Na5AuCl4 (C2/m)

This crystal was built from K5AuCl4 (C2/m) by replacing K by Na.

How was it computed?
The geometry is from HSE06 (VASP, 450 eV cutoff) under symmetry constraints. Single-point runs followed with revTPSS (VASP). Values from r2SCAN (VASP) and the machine-learned potential PET-OMAD-S+D3(BJ) follow a separate relaxation.

Computing times, on virtual CPUs of a shared Intel Xeon server
Method | k-points | One run
HSE06 (VASP) | 3×3×3 | 4.6 min on 8 CPUs
r2SCAN (VASP) | 6×6×6 | 4.4 min on 2 CPUs
revTPSS (VASP) | 6×6×6 | 12 min on 1 CPU
r2SCAN-L (VASP) | 6×6×6 | 7.7 min on 1 CPU
HSE03 (VASP) | 3×3×3 | 2.6 min on 8 CPUs
PET-OMAD-S+D3(BJ) | n/a | under 1 s on 1 CPU
One run is the wall time to compute the 10-atom cell from scratch, at fixed geometry with those k-points, plus any analysis of its bands, orbitals and charges, which differs between methods. Semilocal runs correct the energies, forces and stresses of HSE06 (VASP) for a coarse k-mesh, and a single run's time leaves them out.

The HSE06 k-mesh is coarse, which can put its gap about 0.1 eV off.

Where are the atoms?
The crystal is monoclinic (C2/m). Its primitive cell in extended XYZ format, in Å:
10
Lattice="0 -4.0046 0 -6.7779 2.0023 -0.0005 -1.8178 2.0023 -8.72" pbc="T T T"
Cl -7.34 0 -6.147
Cl -1.255 0 -2.573
Cl -3.645 0 -7.873
Cl -4.951 0 -0.847
Na 0 0 0
Na -3.069 -2.002 -1.644
Na -5.527 2.002 -7.077
Na -6.306 0 -3.41
Na -2.289 0 -5.31
Au -4.298 2.002 -4.36

What does the calculation predict?
Band gap (eV): HSE06 gives 3.25, r2SCAN gives 3.19, revTPSS gives 2.83
Formation energy (eV/atom): HSE06 gives −1.532, r2SCAN gives −1.685, PET-OMAD-S+D3(BJ) gives −1.495
Volume per atom (Å³): HSE06 gives 23.67, r2SCAN gives 22.75, PET-OMAD-S+D3(BJ) gives 21.59
Bulk modulus (GPa): PET-OMAD-S+D3(BJ) gives 27

In HSE06 the gap is nearly direct.

What is known of its stability?
At 0 K, PET-OMAD-S+D3(BJ) finds a vibration that is very soft or unstable.